Relaxed structures: Hf2ZrSe6

The amount of Ta in a sheet of Hf2ZrSe6 was varied, by putting it in place of one Hf atom in cells of 27 and 18 atoms. In each cell the atoms and the in-plane lattice relaxed.

Ta substituting for Hf in a sheet of Hf2ZrSe6, 16.7% Ta, spin-polarized, relaxed in PBEsol (GPAW):
27
Lattice="8.3595 7.2468 0 -10.4544 3.6196 0 0 0 16.1916" pbc="T T F"
Se -2.446 1.407 6.518
Se -5.908 2.632 6.506
Se -9.41 3.822 6.498
Se 0.347 3.822 6.498
Se -3.208 5.08 6.512
Se -6.598 6.241 6.525
Se 3.155 6.23 6.506
Se -0.328 7.45 6.483
Se -3.882 8.58 6.512
Zr -0.372 1.807 8.125
Hf -3.854 3.014 8.11
Hf -7.304 4.248 8.093
Hf 2.46 4.21 8.093
Zr -1.024 5.413 8.081
Hf 5.204 6.638 8.11
Ta -4.449 6.656 8.094
Hf 1.724 7.846 8.077
Zr -1.731 9.083 8.081
Se 1.779 2.221 9.696
Se -1.756 3.439 9.703
Se 4.557 4.587 9.665
Se -5.217 4.677 9.665
Se 1.038 5.852 9.681
Se -2.543 7.023 9.683
Se 7.309 7.023 9.703
Se 3.829 8.252 9.689
Se 0.346 9.442 9.681

Ta substituting for Hf in a sheet of Hf2ZrSe6, 25% Ta, spin-polarized, relaxed in PBEsol (GPAW):
18
Lattice="9.6904 -0.01 0 -1.3965 7.2128 0 0 0 16.1916" pbc="T T F"
Se 1.048 0.208 6.488
Se 7.212 1.438 6.508
Se 3.856 2.61 6.522
Se 0.35 3.811 6.485
Se 6.531 4.952 6.503
Se 3.11 6.208 6.493
Hf 3.126 0.603 8.096
Zr -0.346 1.793 8.098
Ta 5.895 2.999 8.094
Hf 2.413 4.21 8.094
Zr 8.633 5.397 8.094
Hf 5.179 6.602 8.1
Se 5.21 1.048 9.679
Se 1.744 2.201 9.702
Se 7.876 3.381 9.686
Se 4.529 4.562 9.674
Se 1.045 5.805 9.697
Se 7.235 6.997 9.713
